Monoclinic Mn2Fe from first principles

The starting structure is a calculated one from the Alexandria database (agm003295714).

Structure relaxed by r2SCAN in the program VASP. Relaxed separately: PBEsol (GPAW) and the machine-learned potential MACE-MPA-0.

Computing times, on virtual CPUs of a shared Intel Xeon server
Method | k-points | One run
r2SCAN (VASP) | 11×11×10 | not given
r2SCAN (GPAW) | 11×11×10 | 9.8 min on 8 CPUs
PBEsol (GPAW) | 11×11×10 | 3.8 min on 8 CPUs
r2SCAN+rVV10 (VASP) | 11×11×10 | not given
MACE-MPA-0 | n/a | under 1 s on 1 CPU
One run is the wall time to compute the 6-atom cell from scratch, at fixed geometry with those k-points, plus any analysis of its bands, orbitals and charges, which differs between methods.

The properties listed below are for a state with no moment on Fe or Mn. The formation energy's elemental references include antiferromagnetic fcc Mn. The density of states is a broadened average over interpolated bands, and can be 20% or more from the value at the Fermi level itself. A review of the runs doubts the formation energy from r2SCAN (VASP) and r2SCAN+rVV10 (VASP), as a missing or small moment may come from starting with too little spin, or none.

data_Mn2Fe
_symmetry_space_group_name_H-M 'C2/c'
_symmetry_Int_Tables_number 15
_cell_length_a 7.389
_cell_length_b 4.234
_cell_length_c 4.632
_cell_angle_alpha 90
_cell_angle_beta 122.18
_cell_angle_gamma 90
loop_
_atom_site_label
_atom_site_fract_x
_atom_site_fract_y
_atom_site_fract_z
Mn1 0.1641 0.0813 0.235
Fe1 0 0.5772 0.25

Property | r2SCAN | PBEsol | MACE-MPA-0
Formation energy (eV/atom) | 0.529 | −0.063 | −0.027
Volume per atom (Å³) | 10.22 | 10.23 | 10.64
Bulk modulus (GPa) | n/a | n/a | 254
Density of states at E_F (states/eV per atom) | 1.02 | 1.08 | n/a

It has no band gap in r2SCAN, and the states at the Fermi level are mainly Mn d and Fe d. The force field MEAM disagrees on the volume per atom, giving 12.20 Å³.

At 0 K, MACE-MPA-0 finds no imaginary vibration in a supercell of 48 atoms. In r2SCAN it is unstable against its elements.